Crystal record: Sc2AlO (P63/mmc)

This crystal was derived from Sc2AlN (P63/mmc) by replacing N by O.

We optimised the atoms and lattice with plane-wave r2SCAN in our DFT code, keeping the symmetry. For comparison we relaxed it with the hybrid HSE06 (our DFT code) and PBEsol (our DFT code).

Computing times, on virtual CPUs of a shared AMD EPYC server
Method | k-points | One run
r2SCAN (our DFT code) | 14×14×3 | 43 s on 1 CPU
PBEsol (our DFT code) | 14×14×3 | 22 s on 1 CPU
r2SCAN+rVV10 (VASP) | 14×14×3 | not given
HSE06 (our DFT code) | 11×11×3 | 46 s on 4 CPUs
HSE12s (our DFT code) | 11×11×3 | 48 s on 4 CPUs
One run is the wall time to compute the 8-atom cell from scratch, at fixed geometry with those k-points, plus any analysis of its bands, orbitals and charges, which differs between methods.

The resistivity is only the part that phonons cause in a perfect, ordered crystal, by the Boltzmann equation with harmonic phonons and no thermal expansion. In tests, half of 74 compounds measured 1.1 to 2 times r2SCAN's value, or 1.2 to 2.1 times PBEsol's, in part from their defects. A quarter measured more, carbides often several times as much, and a few about a third less than was computed. Oxides are less sure: in IrO₂, both functionals give only about a quarter of a clean crystal's value. The mean over directions is the inverse of the mean conductivity, and is near a polycrystal's value. HSE06 tends to make a metal's bands too wide and its moments too large, so a GGA is often nearer to measurement. The density of states is a broadened average over interpolated bands, and can be 20% or more from the value at the Fermi level itself.

Property | r2SCAN | HSE06 | PBEsol
Formation energy (eV/atom) | −1.791 | −1.717 | −1.740
Volume per atom (Å³) | 15.63 | 15.58 | 15.33
Resistivity from phonons at 300 K (mean over directions), in μΩ cm | 23.5 | n/a | 17.9
Bulk modulus (GPa) | n/a | 116 | 114
Density of states at E_F (states/eV per atom) | 0.41 | 0.30 | 0.37
Shear modulus (GPa) | n/a | 86 | 82

It has no band gap in r2SCAN, and the states at the Fermi level are mainly Sc d. It has none in HSE06 or HSE12s either.

At 0 K, r2SCAN finds no imaginary vibration in a supercell of 400 atoms.

Hexagonal, P63/mmc (No. 194), with a = 3.190 Å, c = 14.182 Å
O 2a (0, 0, 0)
Al 2c (1/3, 2/3, 1/4)
Sc 4f (2/3, 1/3, 0.0875)